Computed properties of NbWS3Se (R3m)

The starting structure is that of WS2 (R3m), with 1/2 of the W replaced by Nb and 1/4 of the S replaced by Se in one ordered arrangement.

Method
Structure relaxed by rev-vdW-DF2 in the program VASP.

Computing times, on virtual CPUs of a shared Intel Xeon server
Method | k-points | One run
rev-vdW-DF2 (VASP) | 14×14×14 | not given
r2SCAN+D3(BJ) (VASP) | 14×14×14 | not given
rMS-RPBEl (VASP) | 14×14×14 | not given
PBEsol+DMFT (w2dynamics) | 12×12×12 | 11 min on 8 CPUs
One run is the wall time to compute the 6-atom cell from scratch, at fixed geometry with those k-points, plus any analysis of its bands, orbitals and charges, which differs between methods. DMFT's k-points and times are for primitive cells, which can have fewer atoms, and one run covers its bands and all the iterations of its loop.

The formation energy's elemental references include the S8 molecule. The density of states is a broadened average over interpolated bands, and can be 20% or more from the value at the Fermi level itself.

Properties
Method | Formation energy (eV/atom) | Volume per atom (Å³) | Density of states at E_F (states/eV per atom)
rev-vdW-DF2 | −0.976 | 19.04 | 0.47

It has no band gap in rev-vdW-DF2, and the states at the Fermi level are mainly Nb d. The tight-binding model GFN1-xTB disagrees on the volume per atom, giving 16.81 Å³. Dynamical mean-field theory (PBEsol+DMFT in w2dynamics; U = 3 eV and J = 0.48 eV on Nb d; a static U of 3 eV on S p and 3 eV on Se p) describes the paramagnet at 600 K. Such results depend on U and J, and some true Mott insulators stay metals. The paramagnet is a Fermi liquid. It has a mass enhancement of 1.1 and no large unscreened d moment.

Structure
The crystal is trigonal (R3m). Its primitive cell in POSCAR format:
NbWS3Se
1.0
1.6376 2.8364 0
-1.6376 2.8364 0
0 -1.8909 12.3007
S Se Nb W
3 1 1 1
Direct
0.3785 0.3785 0.1355
0.7899 0.7899 0.3696
0.8733 0.8733 0.6199
0.2884 0.2884 0.8652
0.003 0.003 0.0089
0.4983 0.4983 0.4948